Relaxed structures: GeSiC

In GeSiC, every Si atom was replaced by Sn or Pb. Each began in the structure of GeSiC, and the atoms and the lattice relaxed within its symmetry.

GeSiC (P3m1), relaxed in PBEsol (GPAW):
{"group": "P3m1", "cell": {"a": 3.284, "c": 8.848}, "sites": [["C", "1a", 0, 0, 0.9725], ["C", "1c", "2/3", "1/3", 0.6969], ["Ge", "1a", 0, 0, 0.1995], ["Ge", "1b", "1/3", "2/3", 0.6218], ["Si", "1b", "1/3", "2/3", 0.349], ["Si", "1c", "2/3", "1/3", 0.9103]]}

GeSnC (P3m1), unstable to distortion according to a learned potential, relaxed in PBEsol (GPAW):
{"group": "P3m1", "cell": {"a": 3.336, "c": 11.186}, "sites": [["C", "1a", 0, 0, 0.9717], ["C", "1c", "2/3", "1/3", 0.6993], ["Ge", "1a", 0, 0, 0.1476], ["Ge", "1b", "1/3", "2/3", 0.641], ["Sn", "1b", "1/3", "2/3", 0.394], ["Sn", "1c", "2/3", "1/3", 0.8963]]}
